Relaxed structures: LiNbO3

In LiNbO3, one O atom in 24 was replaced by Si or As. All runs used one cell of 40 atoms, in which the atoms and the lattice relaxed.

Si substituting for O in LiNbO3 (R-3), 1 in 24, relaxed in HSE06 (our DFT code):
40
Lattice="-5.2261 3.6886 -5.2981 5.5183 3.6227 -5.6656 0.2055 -5.3104 -4.1959" pbc="T T T"
Li 0.442 2.208 -13.389
O 0.97 2.629 -11.571
O -1.412 1.084 -11.152
O 1.248 -0.241 -10.869
Nb 0.298 4.201 -10.799
Nb -2.428 -0.135 -10.193
Nb 2.899 -0.02 -10.059
Nb 0.172 1.312 -9.9
O -0.528 5.922 -9.863
O 2.154 4.511 -9.78
O 2.172 1.459 -9.209
O -0.238 3.251 -9.209
O 4.786 0.06 -8.966
O -3.304 1.34 -8.946
O 2.603 -1.466 -8.661
Li 3.048 3.139 -8.713
O -2.839 -1.489 -8.562
Li -2.181 3.087 -8.618
Si -0.756 0.484 -7.973
Li 0.175 3.45 -7.288
Li -0.012 -2.519 -6.965
Li 2.697 -0.973 -6.8
O 3.444 3.485 -6.81
O -1.956 3.518 -6.689
O -1.474 0.583 -6.484
Li -2.63 -1.166 -6.422
O 3.784 0.597 -6.267
O 1.153 1.914 -6.311
O -4.246 1.945 -6.214
O 0.783 -0.992 -5.906
O 1.012 -3.707 -5.588
O -1.487 -2.572 -5.568
Nb 3.029 2.291 -5.384
Nb -2.587 2.187 -5.19
Nb 0.439 0.701 -5.09
O -0.832 1.995 -4.355
Nb 0.174 -2.296 -4.27
O 2.01 0.947 -4.116
O -0.406 -0.604 -3.617
Li -0.106 -0.192 -1.693

Si substituting for O in LiNbO3 (R-3), 1 in 24, relaxed in PBEsol (our DFT code):
40
Lattice="-5.2232 3.6561 -5.259 5.5025 3.5983 -5.6058 0.1931 -5.3224 -4.194" pbc="T T T"
Li 0.468 2.126 -13.318
O 0.978 2.555 -11.5
O -1.415 1.054 -11.104
O 1.216 -0.277 -10.816
Nb 0.275 4.136 -10.711
Nb -2.434 -0.181 -10.132
Nb 2.898 -0.077 -9.999
Nb 0.19 1.274 -9.878
O -0.53 5.857 -9.763
O 2.111 4.442 -9.682
O 2.146 1.421 -9.151
O -0.284 3.182 -9.117
O 4.751 0.001 -8.888
O -3.298 1.307 -8.88
O 2.554 -1.507 -8.592
Li 3.027 3.086 -8.633
O -2.869 -1.521 -8.518
Li -2.21 3.019 -8.549
Si -0.745 0.408 -7.922
Li 0.139 3.416 -7.214
Li 0.018 -2.507 -6.957
Li 2.686 -0.999 -6.743
O 3.433 3.474 -6.749
O -1.938 3.482 -6.641
Li -2.62 -1.197 -6.41
O -1.494 0.579 -6.43
O 1.14 1.909 -6.28
O 3.751 0.576 -6.229
O -4.26 1.922 -6.197
O 0.778 -1.007 -5.883
O 1.001 -3.716 -5.575
O -1.474 -2.584 -5.562
Nb 3.007 2.255 -5.315
Nb -2.602 2.148 -5.164
Nb 0.41 0.689 -5.056
O -0.849 1.985 -4.304
Nb 0.163 -2.309 -4.249
O 1.992 0.928 -4.06
O -0.441 -0.617 -3.594
Li -0.11 -0.182 -1.68

Si substituting for O in LiNbO3 (R-3), 1 in 24, relaxed in r2SCAN (our DFT code):
40
Lattice="-5.2268 3.6855 -5.2471 5.5364 3.6286 -5.622 0.2046 -5.3439 -4.181" pbc="T T T"
Li 0.531 2.161 -13.329
O 1.002 2.602 -11.502
O -1.404 1.068 -11.099
O 1.254 -0.261 -10.816
Nb 0.299 4.183 -10.743
Nb -2.422 -0.172 -10.142
Nb 2.927 -0.045 -10.002
Nb 0.197 1.29 -9.85
O -0.503 5.91 -9.761
O 2.155 4.488 -9.691
O 2.183 1.442 -9.139
O -0.245 3.219 -9.142
O 4.809 0.022 -8.888
O -3.281 1.327 -8.868
O 2.596 -1.487 -8.585
Li -2.177 3.058 -8.55
Li 3.065 3.118 -8.642
O -2.885 -1.529 -8.5
Si -0.753 0.434 -7.921
Li 0.171 3.447 -7.226
Li 0.021 -2.511 -6.932
O 3.464 3.5 -6.753
Li 2.71 -0.99 -6.737
O -1.931 3.507 -6.638
Li -2.62 -1.183 -6.391
O -1.478 0.564 -6.433
O 1.155 1.932 -6.263
O 3.773 0.598 -6.24
O -4.259 1.935 -6.192
O 0.81 -1.002 -5.861
O 1.003 -3.733 -5.563
O -1.476 -2.582 -5.544
Nb 3.037 2.297 -5.312
Nb -2.598 2.171 -5.138
Nb 0.44 0.699 -5.048
O -0.837 1.996 -4.301
Nb 0.181 -2.311 -4.22
O 2.02 0.944 -4.053
O -0.428 -0.615 -3.579
Li -0.116 -0.177 -1.674

Si substituting for O in LiNbO3 (R-3), 1 in 24, relaxed in optB88-vdW (SIESTA):
40
Lattice="-5.2988 3.651 -5.2605 5.5166 3.5888 -5.546 0.1702 -5.441 -4.2569" pbc="T T T"
Li 0.448 1.983 -13.335
O 0.932 2.511 -11.503
O -1.488 0.97 -11.155
O 1.175 -0.374 -10.886
Nb 0.203 4.087 -10.693
Nb -2.512 -0.286 -10.178
Nb 2.866 -0.193 -10.042
Nb 0.136 1.184 -9.91
O -0.61 5.814 -9.676
O 2.049 4.384 -9.599
O 2.104 1.308 -9.154
O -0.376 3.086 -9.101
O 4.715 -0.121 -8.867
O -3.392 1.203 -8.89
O 2.456 -1.638 -8.598
Li 2.988 2.981 -8.567
O -2.99 -1.651 -8.537
Li -2.329 2.94 -8.52
Si -0.794 0.283 -7.946
Li 0.091 3.415 -7.196
Li 0.096 -2.573 -7.071
Li 2.703 -1.033 -6.758
O 3.441 3.467 -6.688
O -1.972 3.48 -6.609
Li -2.666 -1.255 -6.429
O -1.532 0.517 -6.425
O 1.129 1.879 -6.286
O 3.753 0.565 -6.219
O -4.318 1.911 -6.208
O 0.788 -1.064 -5.909
O 0.983 -3.815 -5.624
O -1.495 -2.667 -5.637
Nb 2.992 2.239 -5.228
Nb 0.373 0.64 -5.077
Nb -2.664 2.127 -5.119
Nb 0.129 -2.398 -4.276
O -0.883 1.962 -4.291
O 1.951 0.885 -4.018
O -0.497 -0.695 -3.617
Li -0.108 -0.174 -1.697
